Relaxed structures: Pt3TeSe5

One point defect at a time was put into Pt3TeSe5: Se vacancy (site 4 of 5); Se vacancy (site 5 of 5); Pt vacancy (next to 6 Se). The perfect cell has 27 atoms. Its lattice was held, and the atoms relaxed.

Pt3TeSe5 (Cm), relaxed in PBE+D3(BJ) (VASP):
{"group": "Cm", "cell": {"a": 11.803, "b": 3.819, "c": 8.244, "beta": 92.56}, "sites": [["Pt", "2a", 0.1687, 0.5, 0.336], ["Pt", "2a", 0.3366, 0, 0.6638], ["Pt", "2a", 0.4978, 0.5, 0.9977], ["Se", "2a", 0.1398, 0.5, 0.0283], ["Se", "2a", 0.1952, 0.5, 0.6421], ["Se", "2a", 0.312, 0, 0.3552], ["Se", "2a", 0.357, 0, 0.9698], ["Se", "2a", 0.4783, 0.5, 0.6881], ["Te", "2a", 0.0146, 0, 0.3189]]}

A neutral Se vacancy (site 4 of 5) in Pt3TeSe5 (Cm), 27-atom cell, relaxed in PBE+D3(BJ) (VASP):
26
Lattice="5.8784 -5.7291 0.5186 -5.8784 -5.7291 -0.5186 1.0905 0 -8.172" pbc="T T T"
Pt -4.779 -5.729 -8.644
Pt 1.173 -7.655 -8.142
Pt 1.173 -3.804 -8.142
Se 2.689 -5.729 -7.788
Se 2.811 -9.669 -7.735
Se 2.811 -1.79 -7.735
Se -4.918 -5.729 -6.095
Se 1.002 -7.629 -5.637
Se -1.627 -5.729 -5.647
Se 1.002 -3.829 -5.637
Pt 2.635 -5.729 -5.256
Pt 2.616 -9.554 -5.249
Pt 2.616 -1.904 -5.249
Se 4.264 -7.642 -4.919
Se 4.264 -3.816 -4.919
Se -3.253 -7.604 -3.228
Se -3.253 -3.854 -3.228
Pt -1.602 -5.729 -3.002
Se 2.579 -5.729 -2.708
Te 0.14 -7.587 -2.565
Te 0.14 -3.872 -2.565
Pt 4.253 -7.648 -2.392
Pt 4.253 -3.811 -2.392
Te 6.029 -5.729 -2.079
Se -1.584 -9.509 -0.366
Se -1.584 -1.949 -0.366

A neutral Se vacancy (site 5 of 5) in Pt3TeSe5 (Cm), 27-atom cell, relaxed in PBE+D3(BJ) (VASP):
26
Lattice="5.8784 -5.7291 0.5186 -5.8784 -5.7291 -0.5186 1.0905 0 -8.172" pbc="T T T"
Pt 1.063 -7.655 -8.1
Pt 1.063 -3.803 -8.1
Se 2.712 -9.516 -7.772
Se 2.712 -1.943 -7.772
Se -4.858 -5.729 -6.13
Se 1.024 -7.601 -5.625
Se 1.024 -3.858 -5.625
Se -1.582 -5.729 -5.442
Pt 2.649 -9.54 -5.261
Pt 2.611 -5.729 -5.257
Pt 2.649 -1.918 -5.261
Se 4.259 -7.608 -4.975
Se 4.259 -3.85 -4.975
Se -3.256 -7.647 -3.242
Se -3.256 -3.811 -3.242
Pt -1.609 -5.729 -2.9
Se 2.642 -5.729 -2.644
Te 0.182 -7.627 -2.537
Te 0.182 -3.832 -2.537
Pt 4.293 -7.632 -2.436
Pt 4.293 -3.826 -2.436
Te 6.091 -5.729 -2.131
Pt -5.84 -5.729 -0.52
Se -1.67 -9.656 -0.433
Se -1.67 -1.802 -0.433
Se -1.56 -5.729 -0.326

A neutral Pt vacancy (next to 6 Se) in Pt3TeSe5 (Cm), 27-atom cell, relaxed in PBE+D3(BJ) (VASP) (doubtful: the cell, or its vacuum, may be too small for this result):
26
Lattice="5.8784 -5.7291 0.5186 -5.8784 -5.7291 -0.5186 1.0905 0 -8.172" pbc="T T T"
Pt -4.787 -5.729 -8.687
Pt 1.04 -7.66 -8.114
Pt 1.04 -3.798 -8.114
Se 2.713 -9.546 -7.785
Se 2.713 -1.912 -7.785
Se 2.567 -5.729 -7.473
Se -4.874 -5.729 -6.127
Se 0.728 -7.871 -5.627
Se 0.728 -3.587 -5.627
Se -1.36 -9.338 -5.448
Se -1.577 -5.729 -5.433
Se -1.36 -2.12 -5.448
Pt 2.645 -9.572 -5.255
Pt 2.645 -1.886 -5.255
Se -3.249 -7.639 -3.216
Se -3.249 -3.819 -3.216
Pt -1.539 -9.519 -2.951
Se 2.739 -5.729 -3.021
Pt -1.539 -1.939 -2.951
Pt -1.586 -5.729 -2.903
Te 0.26 -7.583 -2.537
Te 0.26 -3.875 -2.537
Te 6.083 -5.729 -2.113
Se -1.658 -9.586 -0.446
Se -1.65 -5.729 -0.363
Se -1.658 -1.872 -0.446
